Crystal record: Sr2CoTl2O6 (Cmce)

The starting structure is that of Tl2Ba2CuO6 (Cmce), with Cu replaced by Co, and Ba replaced by Sr.

VASP relaxed the atoms and the lattice in PBE+U, with PBE PAW potentials (O, Co, Sr_sv, Tl_d), a 520 eV cutoff, Gaussian smearing of 0.05 eV, U = 3.32 eV on Co d and 4×4×4 k-points along the computed cell's own vectors. r2SCAN was run once at that geometry, with no U, from the same starting spins. The spins are collinear and spin–orbit coupling is left out, so no moment has an orbital part. An atom's moment is the part within a sphere round it, so the atoms' moments needn't add up to the cell's. In a test, such moments on V to Ni lay typically 0.2 to 0.4 μB from measured ordered moments. In a test, a search of spin orders like the one below ended with antiparallel spins for three in four known antiferromagnets, and with parallel ones for seven in eight ferromagnets.

Computing times, on virtual CPUs of a shared Intel Xeon server
Method | k-points | Work | Runs | Total CPU time
PBE+U (VASP) | 4×4×4 | 1 cell of 22 atoms, relaxed | 5 | 26 h
r2SCAN (VASP) | 4×4×4 | 1 cell of 22 atoms, fixed geometry | 1 | 2.6 h
A total includes any relaxation, mostly from another method's geometry, and further runs for band edges, spin states, other properties or references, whose cells and meshes can differ.

In a metal, r2SCAN tends to overstate moments. The PBE+U formation energy is against the pure elements, each relaxed by the same method but with no U on Co. It includes the fitted corrections of Wang et al. (2021) that the Materials Project uses: −0.687 eV for each O and −1.638 eV for each Co. In a test on known compounds, such values lay typically 0.05 eV per atom from measured enthalpies, and over 0.18 in one case of ten. It doesn't show whether the crystal is stable against other compounds.

The crystal is orthorhombic (Cmce). Its 22-atom cell in extended XYZ format, in Å:
22
Lattice="5.3906 0 0 0 0 5.4784 2.6953 -11.2466 0" pbc="T T T"
O 2.695 -6.604 2.968
O 5.391 -4.643 2.51
O 2.695 -4.643 0.229
O 5.391 -6.604 5.249
O 2.695 -2.385 2.786
O 5.391 -8.862 2.692
O 2.695 -8.862 0.047
O 5.391 -2.385 5.431
O 4.043 -0.021 1.37
O 6.738 -11.226 4.109
O 1.348 -0.021 1.37
O 4.043 -11.226 4.109
Co 2.695 0 2.739
Co 0 0 0
Sr 5.391 -1.783 2.758
Sr 2.695 -9.464 2.721
Sr 5.391 -9.464 0.019
Sr 2.695 -1.783 5.46
Tl 2.695 -4.471 2.629
Tl 5.391 -6.776 2.85
Tl 2.695 -6.776 5.368
Tl 5.391 -4.471 0.111

Spin moments in μB, in the same order of atoms:
PBE+U: 0.02 0.02 0.02 0.02 −0.02 −0.02 −0.02 −0.02 0.01 0.01 0.01 0.01 2.39 2.39 0.00 0.00 0.00 0.00 0.01 0.01 0.01 0.01
r2SCAN: 0.02 0.02 0.02 0.02 −0.01 −0.01 −0.01 −0.01 0.12 0.12 0.12 0.12 2.49 2.49 0.00 0.00 0.00 0.00 0.01 0.01 0.01 0.01

Property | Method and value
Net spin moment of the 22-atom cell | PBE+U gives 4.97 μB, r2SCAN gives 5.67 μB
Formation energy | PBE+U gives −1.871 eV/atom
Volume | PBE+U gives 15.10 Å³ per atom

In PBE+U the state given has parallel spins, and no gap or one of under 0.1 eV. Its spins started with sizes of 4 μB on Co. The crystal was first relaxed from a start with parallel spins, and one other pattern of signs was then tried at that geometry. The first state is the one given. The other had antiparallel spins that cancel, and lay 70 meV per atom of Co above it. An order that wasn't tried may lie lower. The relaxation kept the symmetry of the atoms and their starting spins. Any distortions of under 0.02 Å were then averaged out. r2SCAN reached another spin state than PBE+U did.